Relaxed structures: TaCo3

The amount of Be in TaCo3 was varied, by putting it in place of one Co atom in cells of 32, 16 and 8 atoms. In each cell the atoms and the lattice relaxed.

Be substituting for Co in TaCo3 (Pm-3m), 4.17% Be, relaxed in r2SCAN:
{"group": "P4/mmm", "cell": {"a": 7.223, "c": 7.139}, "sites": [["Be", "1a", 0, 0, 0], ["Co", "1b", 0, 0, 0.5], ["Co", "1c", 0.5, 0.5, 0], ["Co", "1d", 0.5, 0.5, 0.5], ["Co", "2e", 0, 0.5, 0.5], ["Co", "2f", 0, 0.5, 0], ["Co", "8s", 0, 0.2486, 0.2471], ["Co", "8t", 0.2501, 0.5, 0.2509], ["Ta", "4j", 0.253, 0.253, 0], ["Ta", "4k", 0.2497, 0.2497, 0.5]]}

Be substituting for Co in TaCo3 (Pm-3m), 4.17% Be, relaxed in PBEsol:
{"group": "P4/mmm", "cell": {"a": 7.199, "c": 7.122}, "sites": [["Be", "1a", 0, 0, 0], ["Co", "1b", 0, 0, 0.5], ["Co", "1c", 0.5, 0.5, 0], ["Co", "1d", 0.5, 0.5, 0.5], ["Co", "2e", 0, 0.5, 0.5], ["Co", "2f", 0, 0.5, 0], ["Co", "8s", 0, 0.2482, 0.2468], ["Co", "8t", 0.2499, 0.5, 0.2507], ["Ta", "4j", 0.253, 0.253, 0], ["Ta", "4k", 0.2496, 0.2496, 0.5]]}

Be substituting for Co in TaCo3 (Pm-3m), 4.17% Be, relaxed in r2SCAN+SOC:
{"group": "P4/mmm", "cell": {"a": 7.221, "c": 7.137}, "sites": [["Be", "1a", 0, 0, 0], ["Co", "1b", 0, 0, 0.5], ["Co", "1c", 0.5, 0.5, 0], ["Co", "1d", 0.5, 0.5, 0.5], ["Co", "2e", 0, 0.5, 0.5], ["Co", "2f", 0, 0.5, 0], ["Co", "8s", 0, 0.2486, 0.2471], ["Co", "8t", 0.2501, 0.5, 0.2509], ["Ta", "4j", 0.253, 0.253, 0], ["Ta", "4k", 0.2497, 0.2497, 0.5]]}

Be substituting for Co in TaCo3 (Pm-3m), 4.17% Be, relaxed in HSE03:
{"group": "P4/mmm", "cell": {"a": 7.2, "c": 7.119}, "sites": [["Be", "1a", 0, 0, 0], ["Co", "1b", 0, 0, 0.5], ["Co", "1c", 0.5, 0.5, 0], ["Co", "1d", 0.5, 0.5, 0.5], ["Co", "2e", 0, 0.5, 0.5], ["Co", "2f", 0, 0.5, 0], ["Co", "8s", 0, 0.2487, 0.2471], ["Co", "8t", 0.2502, 0.5, 0.2515], ["Ta", "4j", 0.2537, 0.2537, 0], ["Ta", "4k", 0.2497, 0.2497, 0.5]]}

Be substituting for Co in TaCo3 (Pm-3m), 4.17% Be, relaxed in HSE06:
{"group": "P4/mmm", "cell": {"a": 7.195, "c": 7.114}, "sites": [["Be", "1a", 0, 0, 0], ["Co", "1b", 0, 0, 0.5], ["Co", "1c", 0.5, 0.5, 0], ["Co", "1d", 0.5, 0.5, 0.5], ["Co", "2e", 0, 0.5, 0.5], ["Co", "2f", 0, 0.5, 0], ["Co", "8s", 0, 0.2488, 0.2471], ["Co", "8t", 0.2502, 0.5, 0.2516], ["Ta", "4j", 0.2538, 0.2538, 0], ["Ta", "4k", 0.2497, 0.2497, 0.5]]}

Be substituting for Co in TaCo3 (Pm-3m), 8.33% Be, relaxed in r2SCAN:
{"group": "I4/mmm", "cell": {"a": 7.256, "c": 7.056}, "sites": [["Be", "2a", 0, 0, 0], ["Co", "2b", 0, 0, 0.5], ["Co", "4c", 0, 0.5, 0], ["Co", "16n", 0, 0.2481, 0.2455], ["Ta", "8h", 0.2462, 0.2462, 0.5]]}

Be substituting for Co in TaCo3 (Pm-3m), 8.33% Be, relaxed in PBEsol:
{"group": "I4/mmm", "cell": {"a": 7.228, "c": 7.044}, "sites": [["Be", "2a", 0, 0, 0], ["Co", "2b", 0, 0, 0.5], ["Co", "4c", 0, 0.5, 0], ["Co", "16n", 0, 0.2479, 0.2455], ["Ta", "8h", 0.2461, 0.2461, 0.5]]}

Be substituting for Co in TaCo3 (Pm-3m), 8.33% Be, relaxed in r2SCAN+SOC:
{"group": "I4/mmm", "cell": {"a": 7.255, "c": 7.05}, "sites": [["Be", "2a", 0, 0, 0], ["Co", "2b", 0, 0, 0.5], ["Co", "4c", 0, 0.5, 0], ["Co", "16n", 0, 0.2481, 0.2454], ["Ta", "8h", 0.2461, 0.2461, 0.5]]}

Be substituting for Co in TaCo3 (Pm-3m), 8.33% Be, relaxed in HSE03:
{"group": "I4/mmm", "cell": {"a": 7.235, "c": 7.031}, "sites": [["Be", "2a", 0, 0, 0], ["Co", "2b", 0, 0, 0.5], ["Co", "4c", 0, 0.5, 0], ["Co", "16n", 0, 0.2483, 0.2452], ["Ta", "8h", 0.2458, 0.2458, 0.5]]}

Be substituting for Co in TaCo3 (Pm-3m), 8.33% Be, relaxed in HSE06:
{"group": "I4/mmm", "cell": {"a": 7.228, "c": 7.029}, "sites": [["Be", "2a", 0, 0, 0], ["Co", "2b", 0, 0, 0.5], ["Co", "4c", 0, 0.5, 0], ["Co", "16n", 0, 0.2483, 0.2454], ["Ta", "8h", 0.2459, 0.2459, 0.5]]}

Be substituting for Co in TaCo3 (Pm-3m), 16.7% Be, relaxed in r2SCAN:
{"group": "I4/mmm", "cell": {"a": 5.184, "c": 6.885}, "sites": [["Be", "2b", 0, 0, 0.5], ["Co", "2a", 0, 0, 0], ["Co", "8f", 0.25, 0.25, 0.25], ["Ta", "4c", 0, 0.5, 0]]}

Be substituting for Co in TaCo3 (Pm-3m), 16.7% Be, relaxed in PBEsol:
{"group": "I4/mmm", "cell": {"a": 5.164, "c": 6.873}, "sites": [["Be", "2b", 0, 0, 0.5], ["Co", "2a", 0, 0, 0], ["Co", "8f", 0.25, 0.25, 0.25], ["Ta", "4c", 0, 0.5, 0]]}

Be substituting for Co in TaCo3 (Pm-3m), 16.7% Be, relaxed in r2SCAN+SOC:
{"group": "I4/mmm", "cell": {"a": 5.183, "c": 6.883}, "sites": [["Be", "2b", 0, 0, 0.5], ["Co", "2a", 0, 0, 0], ["Co", "8f", 0.25, 0.25, 0.25], ["Ta", "4c", 0, 0.5, 0]]}

Be substituting for Co in TaCo3 (Pm-3m), 16.7% Be, relaxed in HSE03:
{"group": "I4/mmm", "cell": {"a": 5.175, "c": 6.844}, "sites": [["Be", "2b", 0, 0, 0.5], ["Co", "2a", 0, 0, 0], ["Co", "8f", 0.25, 0.25, 0.25], ["Ta", "4c", 0, 0.5, 0]]}

Be substituting for Co in TaCo3 (Pm-3m), 16.7% Be, relaxed in HSE06:
{"group": "I4/mmm", "cell": {"a": 5.175, "c": 6.833}, "sites": [["Be", "2b", 0, 0, 0.5], ["Co", "2a", 0, 0, 0], ["Co", "8f", 0.25, 0.25, 0.25], ["Ta", "4c", 0, 0.5, 0]]}
